Crystal record: Mg4LaIn3 (P4/mmm)

This crystal was built from Mg4LaGa3 (P4/mmm) by replacing Ga by In.

r2SCAN: meta-GGA DFT (our DFT code), gave the structure
HSE06: hybrid DFT (our DFT code), relaxed for itself
PBEsol: plane-wave DFT (our DFT code), relaxed for itself
PET-OMat-S: machine-learned potential, relaxed for itself

Computing times, on virtual CPUs of a shared AMD EPYC server
Method | k-points | One run
r2SCAN (our DFT code) | 8×8×4 | 47 s on 1 CPU
r2SCAN (VASP) | 8×8×4 | not given
PBEsol (our DFT code) | 8×8×4 | 41 s on 1 CPU
r2SCAN+SOC (our DFT code) | 8×8×4 | 50 s on 2 CPUs
MS1 (VASP) | 8×8×4 | not given
HISS (our DFT code) | 7×7×3 | 42 s on 4 CPUs
HSE06 (our DFT code) | 7×7×3 | 31 s on 4 CPUs
PET-OMat-S | n/a | under 1 s on 1 CPU
One run is the wall time to compute the 8-atom cell from scratch, at fixed geometry with those k-points, plus any analysis of its bands, orbitals and charges, which differs between methods.

HSE06 tends to make a metal's bands too wide and its moments too large, so a GGA is often nearer to measurement. The density of states is a broadened average over interpolated bands, and can be 20% or more from the value at the Fermi level itself.

The crystal is tetragonal (P4/mmm). Its primitive cell in POSCAR format:
Mg4LaIn3
1.0
4.7149 0 0
0 4.7149 0
0 0 9.474
Mg In La
4 3 1
Direct
0 0.5 0.3225
0 0.5 0.6775
0.5 0 0.3225
0.5 0 0.6775
0 0 0.5
0.5 0.5 0.1432
0.5 0.5 0.8568
0 0 0

Property | Method and value
Formation energy (eV/atom) | r2SCAN gives −0.316, HSE06 gives −0.286, PBEsol gives −0.235, PET-OMat-S gives −0.216
Volume per atom (Å³) | r2SCAN gives 26.33, HSE06 gives 26.44, PBEsol gives 25.73, PET-OMat-S gives 26.72
Bulk modulus (GPa) | r2SCAN gives 47, HSE06 gives 45, PBEsol gives 47, PET-OMat-S gives 41
Density of states at E_F (states/eV per atom) | r2SCAN gives 0.36, HSE06 gives 0.34, PBEsol gives 0.38
Shear modulus (GPa) | r2SCAN gives 28, HSE06 gives 26, PBEsol gives 24, PET-OMat-S gives 21
Debye temperature from elasticity (K) | r2SCAN gives 273, HSE06 gives 267, PBEsol gives 256, PET-OMat-S gives 240

It has no band gap in r2SCAN, and the states at the Fermi level are mainly In p and La d. It has none in HISS or HSE06 either.

At 0 K, PBEsol finds no imaginary vibration at the zone centre.